Relaxed structures from a DFT study of Mn on Ga's site in GaN (P63mc)

They can include metastable forms, forms that only their symmetry keeps from distorting, and reference structures, such as a clean host or a free molecule. Many lattices were held, and may come from another functional.

A supercell with the defect (35 Ga, 1 Mn and 36 N atoms, charge -1, net moment 5 μB), relaxed in r2SCAN:
72
Lattice="9.567 0 0 4.7835 8.2853 0 0 0 10.3854" pbc="T T T"
Mn 9.569 1.844 0.013
N 3.186 1.837 1.958
N 6.375 1.837 1.958
N 4.781 4.601 1.955
N 7.971 4.601 1.958
N 11.157 4.601 1.958
N 6.377 7.363 1.958
N 9.564 7.362 1.952
N 12.752 7.363 1.958
N 9.564 1.839 2.075
Ga 1.585 0.922 2.607
Ga 4.781 0.919 2.589
Ga 7.976 0.922 2.607
Ga 3.183 3.678 2.588
Ga 6.379 3.678 2.588
Ga 9.564 3.672 2.608
Ga 4.781 6.446 2.588
Ga 7.969 6.442 2.589
Ga 11.159 6.442 2.589
N 4.786 0.921 4.548
N 3.193 3.685 4.547
N 6.379 3.685 4.547
N 4.786 6.445 4.547
N 7.977 6.447 4.548
N 11.162 6.447 4.548
N 1.608 0.917 4.571
N 7.964 0.917 4.571
N 9.57 3.697 4.571
Ga 3.195 1.844 5.194
Ga 6.377 1.844 5.194
Ga 9.57 1.843 5.188
Ga 4.786 4.605 5.191
Ga 7.973 4.608 5.194
Ga 11.166 4.608 5.194
Ga 6.382 7.364 5.194
Ga 9.57 7.367 5.195
Ga 12.757 7.364 5.194
N 3.194 1.844 7.14
N 6.367 1.844 7.14
N 9.564 1.839 7.144
N 4.781 4.6 7.147
N 7.961 4.604 7.14
N 11.167 4.604 7.14
N 6.374 7.353 7.141
N 12.754 7.353 7.141
N 9.564 7.362 7.151
Ga 1.598 0.915 7.793
Ga 4.781 0.922 7.8
Ga 7.963 0.915 7.793
Ga 3.185 3.679 7.793
Ga 6.376 3.679 7.793
Ga 9.564 3.687 7.793
Ga 4.781 6.443 7.793
Ga 7.967 6.44 7.8
Ga 11.162 6.44 7.8
N 1.68 0.875 9.704
N 4.786 0.927 9.75
N 7.892 0.875 9.704
N 3.193 3.685 9.747
N 6.379 3.686 9.747
N 9.57 3.78 9.704
N 4.786 6.445 9.747
N 7.972 6.444 9.75
N 11.168 6.444 9.75
Ga 3.183 1.833 10.378
Ga 6.389 1.833 10.378
Ga 4.786 4.606 10.381
Ga 7.989 4.603 10.378
Ga 11.151 4.603 10.378
Ga 6.385 7.38 10.378
Ga 9.57 7.367 10.374
Ga 12.754 7.38 10.378

A supercell with the defect (95 Ga, 1 Mn and 96 N atoms, charge -1, net moment 5 μB), relaxed in r2SCAN:
192
Lattice="12.756 0 0 6.378 11.047 0 0 0 15.5782" pbc="T T T"
Ga 6.379 1.842 0.002
Mn 12.757 1.842 0.009
Ga 4.781 4.602 -0.001
Ga 7.977 4.602 -0.001
Ga 6.379 7.37 -0.001
Ga 9.567 7.365 0.002
Ga 15.946 7.365 0.002
N 3.191 1.839 1.959
N 6.377 1.842 1.961
N 9.563 1.839 1.959
N 4.782 4.602 1.958
N 7.972 4.602 1.959
N 11.161 4.605 1.959
N 14.35 4.605 1.959
N 6.377 7.365 1.959
N 9.565 7.364 1.961
N 12.755 7.364 1.957
N 15.945 7.364 1.961
N 7.974 10.125 1.959
N 11.161 10.126 1.956
N 14.349 10.126 1.957
N 17.536 10.125 1.959
N 12.755 1.84 2.074
Ga 1.587 0.924 2.605
Ga 4.78 0.922 2.594
Ga 7.974 0.921 2.594
Ga 11.167 0.924 2.605
Ga 3.183 3.679 2.591
Ga 6.377 3.682 2.594
Ga 9.572 3.679 2.592
Ga 12.755 3.674 2.605
Ga 4.783 6.444 2.594
Ga 7.972 6.444 2.594
Ga 11.161 6.441 2.594
Ga 14.349 6.441 2.594
Ga 6.377 9.212 2.591
Ga 9.564 9.207 2.594
Ga 12.755 9.205 2.591
Ga 15.946 9.207 2.594
N 1.607 0.915 4.573
N 4.786 0.921 4.554
N 7.971 0.921 4.554
N 11.15 0.915 4.573
N 3.19 3.683 4.554
N 6.379 3.683 4.553
N 9.567 3.683 4.554
N 12.757 3.697 4.573
N 4.784 6.445 4.553
N 7.973 6.445 4.553
N 11.161 6.447 4.554
N 14.352 6.447 4.554
N 6.379 9.207 4.554
N 9.569 9.205 4.554
N 12.757 9.206 4.551
N 15.944 9.205 4.554
Ga 3.192 1.841 5.196
Ga 6.379 1.842 5.19
Ga 9.565 1.841 5.196
Ga 12.757 1.842 5.176
Ga 4.783 4.603 5.19
Ga 7.974 4.603 5.19
Ga 11.162 4.606 5.195
Ga 14.352 4.606 5.195
Ga 6.379 7.366 5.19
Ga 9.568 7.366 5.19
Ga 12.757 7.366 5.19
Ga 15.945 7.366 5.19
Ga 7.975 10.126 5.195
Ga 11.162 10.127 5.19
Ga 14.351 10.127 5.19
Ga 17.538 10.126 5.195
N 6.377 1.841 7.148
N 12.755 1.84 7.143
N 4.784 4.603 7.147
N 7.97 4.603 7.147
N 6.377 7.362 7.147
N 9.566 7.364 7.148
N 12.755 7.365 7.148
N 15.945 7.364 7.148
N 11.162 10.125 7.148
N 14.349 10.125 7.148
N 3.191 1.842 7.153
N 9.563 1.842 7.153
N 11.158 4.604 7.152
N 14.352 4.604 7.152
N 7.972 10.123 7.152
N 17.538 10.123 7.152
Ga 1.592 0.921 7.785
Ga 4.784 0.92 7.789
Ga 7.971 0.919 7.789
Ga 11.163 0.921 7.785
Ga 3.19 3.683 7.789
Ga 6.377 3.682 7.789
Ga 9.565 3.683 7.789
Ga 12.755 3.68 7.785
Ga 4.783 6.444 7.789
Ga 7.972 6.444 7.789
Ga 11.161 6.445 7.789
Ga 14.35 6.445 7.789
Ga 6.377 9.203 7.789
Ga 9.567 9.205 7.789
Ga 12.755 9.205 7.79
Ga 15.943 9.205 7.789
N 1.596 0.921 9.74
N 4.787 0.92 9.743
N 7.971 0.919 9.743
N 11.162 0.921 9.74
N 3.193 3.684 9.74
N 6.379 3.683 9.744
N 9.565 3.684 9.74
N 12.757 3.683 9.74
N 4.785 6.445 9.744
N 7.973 6.445 9.744
N 11.163 6.447 9.743
N 14.351 6.447 9.743
N 6.379 9.203 9.74
N 9.57 9.205 9.743
N 12.757 9.206 9.746
N 15.943 9.205 9.743
Ga 3.191 1.843 10.382
Ga 6.379 1.841 10.388
Ga 9.567 1.843 10.382
Ga 12.757 1.842 10.391
Ga 4.784 4.603 10.389
Ga 7.974 4.603 10.389
Ga 11.161 4.603 10.382
Ga 14.352 4.603 10.382
Ga 6.379 7.366 10.389
Ga 9.568 7.365 10.388
Ga 12.757 7.365 10.39
Ga 15.945 7.365 10.388
Ga 7.973 10.126 10.382
Ga 11.162 10.127 10.39
Ga 14.352 10.127 10.39
Ga 17.541 10.126 10.382
N 3.195 1.845 12.328
N 6.377 1.841 12.341
N 9.559 1.845 12.328
N 12.755 1.84 12.34
N 4.785 4.603 12.342
N 7.971 4.603 12.342
N 11.154 4.606 12.328
N 14.357 4.606 12.328
N 6.377 7.363 12.342
N 9.566 7.364 12.341
N 12.755 7.363 12.343
N 15.945 7.364 12.34
N 7.972 10.118 12.328
N 11.16 10.126 12.343
N 14.35 10.126 12.343
N 17.539 10.118 12.328
Ga 1.602 0.916 12.988
Ga 4.78 0.923 12.988
Ga 7.974 0.923 12.988
Ga 11.153 0.915 12.988
Ga 3.186 3.68 12.983
Ga 6.378 3.681 12.985
Ga 9.569 3.68 12.983
Ga 12.756 3.691 12.988
Ga 4.783 6.444 12.985
Ga 7.973 6.444 12.985
Ga 11.16 6.439 12.988
Ga 14.351 6.439 12.988
Ga 6.377 9.209 12.983
Ga 9.563 9.206 12.988
Ga 12.755 9.205 12.987
Ga 15.948 9.206 12.988
N 1.686 0.869 14.898
N 4.8 0.923 14.94
N 7.957 0.923 14.94
N 11.071 0.869 14.898
N 3.192 3.684 14.938
N 6.379 3.685 14.941
N 9.565 3.684 14.938
N 12.757 3.788 14.898
N 4.786 6.444 14.941
N 7.971 6.444 14.941
N 11.152 6.458 14.94
N 14.361 6.458 14.94
N 6.378 9.204 14.938
N 9.574 9.192 14.94
N 12.756 9.206 14.941
N 15.939 9.191 14.94
Ga 3.186 1.832 15.572
Ga 9.571 1.832 15.572
Ga 11.173 4.605 15.572
Ga 14.34 4.605 15.572
Ga 12.756 7.361 15.573
Ga 7.98 10.136 15.572
Ga 11.159 10.129 15.573
Ga 14.354 10.129 15.573
Ga 17.533 10.136 15.572

A supercell with the defect (35 Ga, 1 Mn and 36 N atoms, charge -1, net moment 5 μB), relaxed in HSE06 with r2SCAN's correction to the forces for the k-mesh:
72
Lattice="9.5511 0 0 4.7755 8.2715 0 0 0 10.3603" pbc="T T T"
Mn 9.553 1.84 0.008
N 9.548 7.35 1.948
N 3.181 1.834 1.955
N 6.364 1.834 1.955
N 4.773 4.593 1.951
N 7.958 4.594 1.955
N 11.139 4.594 1.955
N 6.366 7.351 1.955
N 12.731 7.351 1.955
N 9.549 1.836 2.082
Ga 1.583 0.921 2.602
Ga 4.773 0.918 2.582
Ga 7.963 0.921 2.602
Ga 3.178 3.672 2.581
Ga 6.368 3.672 2.581
Ga 9.549 3.667 2.602
Ga 4.773 6.435 2.581
Ga 7.956 6.431 2.582
Ga 11.141 6.431 2.582
N 4.778 0.919 4.537
N 3.188 3.679 4.537
N 6.369 3.679 4.537
N 4.778 6.434 4.537
N 7.964 6.437 4.538
N 11.144 6.437 4.538
N 1.606 0.915 4.562
N 7.951 0.915 4.562
N 9.554 3.692 4.563
Ga 3.19 1.841 5.181
Ga 6.366 1.841 5.181
Ga 9.553 1.84 5.175
Ga 4.778 4.598 5.178
Ga 7.959 4.601 5.181
Ga 11.148 4.601 5.181
Ga 6.371 7.351 5.181
Ga 9.553 7.355 5.181
Ga 12.736 7.351 5.181
N 3.189 1.842 7.123
N 6.356 1.842 7.123
N 9.548 1.836 7.13
N 4.773 4.593 7.131
N 7.947 4.597 7.123
N 11.149 4.597 7.123
N 6.364 7.34 7.123
N 9.548 7.35 7.134
N 12.733 7.34 7.123
Ga 1.597 0.913 7.773
Ga 4.773 0.92 7.78
Ga 7.949 0.912 7.773
Ga 3.18 3.674 7.773
Ga 6.366 3.673 7.773
Ga 9.549 3.683 7.773
Ga 4.773 6.433 7.773
Ga 7.954 6.43 7.78
Ga 11.144 6.43 7.78
N 1.686 0.868 9.679
N 4.778 0.925 9.726
N 7.87 0.868 9.678
N 3.188 3.679 9.724
N 6.369 3.679 9.724
N 9.554 3.785 9.679
N 4.778 6.434 9.724
N 7.959 6.434 9.726
N 11.148 6.434 9.726
Ga 9.553 7.355 10.347
Ga 3.18 1.829 10.351
Ga 6.376 1.829 10.351
Ga 4.778 4.598 10.355
Ga 7.974 4.598 10.351
Ga 11.132 4.598 10.351
Ga 6.376 7.366 10.351
Ga 12.73 7.366 10.351

A supercell with the defect (35 Ga, 1 Mn and 36 N atoms, charge -1, net moment 5 μB), relaxed in PBEsol with r2SCAN's correction to the forces for the k-mesh:
72
Lattice="9.5416 0 0 4.7708 8.2633 0 0 0 10.3637" pbc="T T T"
Mn 9.544 1.838 0.021
N 9.539 7.342 1.948
N 3.178 1.832 1.953
N 6.358 1.832 1.953
N 4.768 4.588 1.95
N 7.95 4.589 1.953
N 11.128 4.589 1.953
N 6.359 7.343 1.953
N 12.718 7.343 1.953
N 9.538 1.833 2.055
Ga 1.58 0.92 2.598
Ga 4.768 0.916 2.584
Ga 7.955 0.92 2.598
Ga 3.174 3.668 2.583
Ga 6.362 3.668 2.583
Ga 9.539 3.662 2.598
Ga 4.768 6.429 2.583
Ga 7.948 6.425 2.584
Ga 11.13 6.424 2.584
N 4.774 0.919 4.538
N 3.185 3.676 4.537
N 6.363 3.676 4.537
N 4.774 6.428 4.537
N 7.956 6.431 4.538
N 11.133 6.431 4.538
N 1.604 0.915 4.558
N 7.944 0.915 4.558
N 9.545 3.687 4.558
Ga 3.186 1.839 5.184
Ga 6.361 1.839 5.184
Ga 9.544 1.839 5.174
Ga 4.774 4.593 5.181
Ga 7.952 4.596 5.184
Ga 11.136 4.596 5.184
Ga 6.365 7.345 5.184
Ga 9.544 7.348 5.184
Ga 12.723 7.345 5.184
N 3.184 1.839 7.126
N 6.351 1.838 7.126
N 9.538 1.833 7.125
N 4.768 4.588 7.132
N 7.941 4.591 7.126
N 11.136 4.591 7.126
N 6.357 7.334 7.126
N 9.539 7.342 7.135
N 12.72 7.334 7.126
Ga 1.591 0.914 7.779
Ga 4.768 0.919 7.785
Ga 7.945 0.914 7.779
Ga 3.177 3.67 7.777
Ga 6.359 3.67 7.777
Ga 9.539 3.674 7.78
Ga 4.768 6.426 7.776
Ga 7.946 6.423 7.785
Ga 11.132 6.423 7.785
N 1.66 0.883 9.689
N 4.774 0.926 9.73
N 7.886 0.881 9.689
N 3.185 3.676 9.726
N 6.363 3.676 9.726
N 9.545 3.751 9.69
N 4.774 6.428 9.726
N 7.951 6.427 9.729
N 11.139 6.427 9.73
Ga 3.171 1.83 10.357
Ga 6.376 1.83 10.357
Ga 4.774 4.594 10.36
Ga 7.968 4.587 10.357
Ga 11.121 4.587 10.357
Ga 9.544 7.348 10.353
Ga 6.366 7.363 10.357
Ga 12.723 7.362 10.357
